Relaxed structures: MgCd3SeTe3

Films of MgCd3SeTe3 with (11-20) faces were cut to different thicknesses. Each has the bulk's composition, and bare surfaces. Indices refer to the conventional cell of the ordered crystal (P3m1). The in-plane lattice was held at the bulk's, and all atoms relaxed.

The (11-20) surface of MgCd3SeTe3 (P3m1), 4.5 Å film, relaxed in HSE06:
16
Lattice="14.8638 0 0 0 7.8825 0 0 0 15.2541" pbc="T T F"
Te 1.091 3.852 6.205
Te 12.18 6.531 6.177
Te 4.78 6.582 6.252
Se 8.504 4.043 6.496
Mg 3.589 4.334 7.232
Cd 14.732 6.142 7.205
Cd 10.955 4.316 7.313
Cd 7.342 6.24 7.253
Cd 10.955 0.375 7.941
Mg 3.589 0.392 8.022
Cd 14.732 2.201 8.049
Cd 7.342 2.299 8.001
Se 8.504 0.102 8.758
Te 4.78 2.641 9.003
Te 1.091 7.793 9.049
Te 12.18 2.59 9.078

The (11-20) surface of MgCd3SeTe3 (P3m1), 4.5 Å film, relaxed in PBEsol:
16
Lattice="14.7328 0 0 0 7.8082 0 0 0 15.2541" pbc="T T F"
Te 1.077 3.812 6.201
Te 12.072 6.44 6.177
Te 4.753 6.524 6.214
Se 8.427 4.024 6.483
Cd 14.597 6.076 7.226
Mg 3.56 4.308 7.266
Cd 10.853 4.256 7.337
Cd 7.276 6.203 7.266
Cd 10.853 0.352 7.918
Mg 3.56 0.404 7.988
Cd 14.597 2.172 8.028
Cd 7.276 2.299 7.989
Se 8.427 0.12 8.771
Te 4.753 2.62 9.04
Te 12.072 2.536 9.077
Te 1.077 7.716 9.053

The (11-20) surface of MgCd3SeTe3 (P3m1), 4.5 Å film, relaxed in r2SCAN:
16
Lattice="14.8549 0 0 0 7.8768 0 0 0 15.2541" pbc="T T F"
Te 1.085 3.839 6.198
Te 12.172 6.534 6.165
Te 4.781 6.581 6.251
Se 8.504 4.04 6.49
Mg 3.584 4.332 7.23
Cd 14.716 6.129 7.21
Cd 10.95 4.322 7.321
Cd 7.341 6.233 7.26
Cd 10.95 0.384 7.933
Mg 3.584 0.393 8.024
Cd 14.716 2.19 8.044
Cd 7.341 2.295 7.994
Se 8.504 0.101 8.764
Te 4.781 2.643 9.003
Te 12.172 2.595 9.089
Te 1.085 7.778 9.056

The (11-20) surface of MgCd3SeTe3 (P3m1), 6.8 Å film, relaxed in HSE06:
24
Lattice="14.8638 0 0 0 7.8825 0 0 0 17.5083" pbc="T T F"
Te 0.998 3.75 6.24
Te 12.03 6.758 6.248
Te 4.733 6.743 6.311
Se 8.39 3.85 6.496
Mg 3.582 4.346 6.882
Cd 10.882 4.355 6.936
Cd 14.645 6.138 6.882
Cd 7.324 6.151 7.023
Cd 7.688 2.63 8.754
Te 12.164 2.638 8.754
Cd 0.227 2.701 8.754
Te 4.761 2.667 8.754
Te 1.069 7.817 8.754
Mg 3.931 7.832 8.754
Cd 11.192 7.797 8.754
Se 8.451 7.854 8.754
Cd 7.324 6.151 10.485
Mg 3.582 4.346 10.626
Cd 10.882 4.355 10.573
Cd 14.645 6.138 10.626
Se 8.39 3.85 11.012
Te 4.733 6.743 11.198
Te 0.998 3.75 11.269
Te 12.03 6.758 11.26

The (11-20) surface of MgCd3SeTe3 (P3m1), 6.8 Å film, relaxed in PBEsol:
24
Lattice="14.7328 0 0 0 7.8082 0 0 0 17.5083" pbc="T T F"
Te 0.964 3.698 6.246
Te 4.71 6.705 6.298
Te 11.922 6.696 6.266
Se 8.321 3.807 6.504
Mg 3.539 4.327 6.904
Cd 14.502 6.059 6.943
Cd 10.784 4.325 7.001
Cd 7.256 6.079 7.077
Te 4.737 2.646 8.754
Cd 7.624 2.625 8.754
Te 12.067 2.582 8.754
Cd 0.224 2.689 8.754
Mg 3.924 7.747 8.754
Cd 11.088 7.695 8.754
Te 1.066 7.754 8.754
Se 8.382 7.8 8.754
Cd 7.256 6.079 10.431
Cd 10.784 4.325 10.507
Mg 3.539 4.327 10.605
Cd 14.502 6.059 10.566
Se 8.321 3.807 11.004
Te 4.71 6.705 11.211
Te 11.922 6.696 11.243
Te 0.964 3.698 11.262

The (11-20) surface of MgCd3SeTe3 (P3m1), 6.8 Å film, relaxed in r2SCAN:
24
Lattice="14.8549 0 0 0 7.8768 0 0 0 17.5083" pbc="T T F"
Te 0.993 3.742 6.231
Te 12.021 6.758 6.242
Te 4.734 6.742 6.31
Se 8.387 3.844 6.496
Mg 3.58 4.344 6.878
Cd 14.626 6.12 6.905
Cd 10.871 4.366 6.963
Cd 7.316 6.136 7.05
Cd 7.69 2.63 8.754
Te 12.163 2.629 8.754
Cd 0.231 2.711 8.754
Te 4.762 2.671 8.754
Te 1.068 7.818 8.754
Mg 3.931 7.833 8.754
Cd 11.19 7.78 8.754
Se 8.454 7.856 8.754
Cd 10.871 4.366 10.545
Cd 7.316 6.136 10.459
Mg 3.58 4.344 10.63
Cd 14.626 6.12 10.603
Se 8.387 3.844 11.013
Te 4.734 6.742 11.199
Te 0.993 3.742 11.277
Te 12.021 6.758 11.266

The (11-20) surface of MgCd3SeTe3 (P3m1), 9.0 Å film, relaxed in HSE06:
32
Lattice="14.8638 0 0 0 7.8825 0 0 0 19.7624" pbc="T T F"
Te 1 3.794 6.176
Te 4.721 6.685 6.248
Te 12.027 6.701 6.151
Se 8.366 3.913 6.538
Mg 3.532 4.366 7.031
Cd 14.608 6.123 6.954
Cd 10.845 4.387 7.056
Cd 7.258 6.167 7.181
Cd 0.12 2.644 8.572
Cd 11.138 7.842 8.554
Mg 3.869 7.863 8.587
Cd 7.647 2.614 8.7
Se 8.44 0.001 8.813
Te 4.754 2.637 8.819
Te 12.112 2.632 8.814
Te 1.041 7.828 8.769
Se 8.44 3.942 10.949
Te 4.754 6.579 10.943
Te 12.112 6.573 10.949
Te 1.041 3.887 10.993
Cd 7.647 6.556 11.063
Mg 3.869 3.922 11.176
Cd 11.138 3.9 11.208
Cd 0.12 6.585 11.191
Cd 7.258 2.226 12.581
Mg 3.532 0.425 12.731
Cd 10.845 0.446 12.706
Cd 14.608 2.182 12.809
Se 8.366 7.854 13.224
Te 4.721 2.744 13.514
Te 12.027 2.759 13.612
Te 1 7.735 13.587

The (11-20) surface of MgCd3SeTe3 (P3m1), 9.0 Å film, relaxed in PBEsol:
32
Lattice="14.7328 0 0 0 7.8082 0 0 0 19.7624" pbc="T T F"
Te 0.973 3.743 6.2
Te 4.693 6.63 6.23
Te 11.922 6.634 6.177
Se 8.293 3.877 6.571
Cd 14.464 6.042 7.022
Mg 3.483 4.352 7.099
Cd 10.744 4.365 7.136
Cd 7.179 6.102 7.24
Cd 0.112 2.626 8.59
Cd 11.043 7.745 8.566
Mg 3.849 7.786 8.571
Cd 7.592 2.605 8.73
Se 8.375 0.016 8.818
Te 4.736 2.612 8.848
Te 12.007 2.586 8.835
Te 1.03 7.76 8.784
Se 8.375 3.921 10.945
Te 4.736 6.516 10.915
Te 12.007 6.49 10.927
Te 1.03 3.856 10.978
Cd 7.592 6.509 11.032
Cd 11.043 3.841 11.196
Mg 3.849 3.881 11.191
Cd 0.112 6.53 11.172
Cd 7.179 2.198 12.522
Cd 10.744 0.46 12.626
Mg 3.483 0.448 12.663
Cd 14.464 2.137 12.741
Se 8.293 7.781 13.192
Te 4.693 2.725 13.533
Te 11.922 2.73 13.586
Te 0.973 7.647 13.563

The (11-20) surface of MgCd3SeTe3 (P3m1), 9.0 Å film, relaxed in r2SCAN:
32
Lattice="14.8549 0 0 0 7.8768 0 0 0 19.7624" pbc="T T F"
Te 12.02 6.701 6.143
Te 0.991 3.785 6.168
Te 4.722 6.681 6.248
Se 8.366 3.909 6.543
Mg 3.525 4.362 7.026
Cd 14.587 6.105 6.98
Cd 10.835 4.405 7.091
Cd 7.245 6.15 7.211
Cd 0.12 2.65 8.574
Cd 11.133 7.828 8.552
Mg 3.872 7.858 8.59
Cd 7.65 2.615 8.707
Se 8.44 0.006 8.815
Te 4.757 2.638 8.814
Te 12.106 2.625 8.82
Te 1.043 7.827 8.769
Se 8.44 3.945 10.947
Te 4.757 6.577 10.948
Te 12.106 6.563 10.942
Te 1.043 3.889 10.993
Cd 7.65 6.553 11.055
Mg 3.872 3.92 11.172
Cd 11.133 3.889 11.211
Cd 0.12 6.588 11.188
Cd 7.245 2.211 12.552
Mg 3.525 0.423 12.736
Cd 10.835 0.467 12.671
Cd 14.587 2.166 12.783
Se 8.366 7.847 13.219
Te 4.722 2.742 13.514
Te 12.02 2.762 13.62
Te 0.991 7.723 13.595

The (11-20) surface of MgCd3SeTe3 (P3m1), 11.3 Å film, relaxed in HSE06:
40
Lattice="14.8638 0 0 0 7.8825 0 0 0 22.0166" pbc="T T F"
Te 0.972 3.783 6.164
Te 11.986 6.731 6.163
Te 4.701 6.716 6.28
Se 8.323 3.9 6.582
Cd 14.578 6.122 6.89
Mg 3.515 4.37 6.959
Cd 10.81 4.396 6.991
Cd 7.232 6.166 7.191
Cd 0.124 2.658 8.596
Cd 11.118 7.832 8.607
Te 4.742 2.625 8.72
Te 12.115 2.618 8.694
Te 1.032 7.839 8.68
Mg 3.86 7.847 8.655
Se 8.423 0.012 8.816
Cd 7.625 2.627 8.781
Te 1.032 3.899 11.008
Mg 3.845 3.926 11.008
Se 8.431 3.938 11.008
Cd 11.122 3.902 11.008
Cd 0.045 6.568 11.008
Te 4.771 6.575 11.008
Cd 7.651 6.553 11.008
Te 12.057 6.589 11.008
Se 8.423 0.012 13.201
Cd 7.625 2.627 13.236
Te 4.742 2.625 13.296
Te 12.115 2.618 13.322
Te 1.032 7.839 13.337
Cd 0.124 2.658 13.421
Mg 3.86 7.847 13.361
Cd 11.118 7.832 13.41
Cd 7.232 6.166 14.826
Cd 10.81 4.396 15.026
Mg 3.515 4.37 15.057
Cd 14.578 6.122 15.127
Se 8.323 3.9 15.435
Te 4.701 6.716 15.737
Te 0.972 3.783 15.853
Te 11.986 6.731 15.853

The (11-20) surface of MgCd3SeTe3 (P3m1), 11.3 Å film, relaxed in PBEsol:
40
Lattice="14.7328 0 0 0 7.8082 0 0 0 22.0166" pbc="T T F"
Te 0.935 3.732 6.197
Te 11.878 6.674 6.206
Te 4.673 6.671 6.281
Se 8.25 3.865 6.62
Mg 3.462 4.356 7.015
Cd 14.431 6.042 6.974
Cd 10.709 4.377 7.082
Cd 7.153 6.099 7.268
Cd 0.115 2.64 8.625
Cd 11.017 7.74 8.635
Te 4.723 2.597 8.727
Te 12.01 2.575 8.722
Te 1.02 7.77 8.708
Mg 3.841 7.763 8.667
Se 8.353 0.025 8.843
Cd 7.57 2.613 8.811
Te 1.018 3.864 11.008
Mg 3.824 3.875 11.008
Se 8.372 3.906 11.008
Cd 11.037 3.858 11.008
Cd 0.04 6.505 11.008
Te 4.753 6.508 11.008
Cd 7.599 6.488 11.008
Te 11.951 6.521 11.008
Se 8.353 0.025 13.174
Cd 7.57 2.613 13.205
Te 4.723 2.597 13.29
Te 12.01 2.575 13.294
Te 1.02 7.77 13.309
Mg 3.841 7.763 13.35
Cd 0.115 2.64 13.391
Cd 11.017 7.74 13.382
Cd 7.153 6.099 14.748
Cd 10.709 4.377 14.935
Mg 3.462 4.356 15.002
Cd 14.431 6.042 15.043
Se 8.25 3.865 15.396
Te 4.673 6.671 15.736
Te 0.935 3.732 15.82
Te 11.878 6.674 15.81

The (11-20) surface of MgCd3SeTe3 (P3m1), 11.3 Å film, relaxed in r2SCAN:
40
Lattice="14.8549 0 0 0 7.8768 0 0 0 22.0166" pbc="T T F"
Te 0.964 3.774 6.157
Te 11.978 6.734 6.159
Te 4.701 6.71 6.278
Se 8.32 3.896 6.589
Cd 14.557 6.102 6.918
Mg 3.509 4.366 6.956
Cd 10.799 4.414 7.025
Cd 7.218 6.149 7.224
Cd 0.124 2.663 8.598
Cd 11.112 7.82 8.607
Te 4.744 2.625 8.717
Te 12.109 2.612 8.697
Te 1.032 7.836 8.682
Mg 3.862 7.843 8.656
Se 8.422 0.017 8.821
Cd 7.626 2.625 8.788
Te 1.036 3.899 11.008
Mg 3.852 3.923 11.008
Se 8.428 3.938 11.008
Cd 11.116 3.894 11.008
Cd 7.653 6.549 11.008
Cd 0.042 6.566 11.008
Te 4.774 6.572 11.008
Te 12.048 6.582 11.008
Se 8.422 0.017 13.196
Cd 7.626 2.625 13.228
Te 4.744 2.625 13.3
Te 12.109 2.612 13.32
Te 1.032 7.836 13.334
Cd 0.124 2.663 13.418
Mg 3.862 7.843 13.361
Cd 11.112 7.82 13.41
Cd 7.218 6.149 14.793
Cd 10.799 4.414 14.991
Mg 3.509 4.366 15.06
Cd 14.557 6.102 15.098
Se 8.32 3.896 15.428
Te 4.701 6.71 15.739
Te 0.964 3.774 15.859
Te 11.978 6.734 15.858
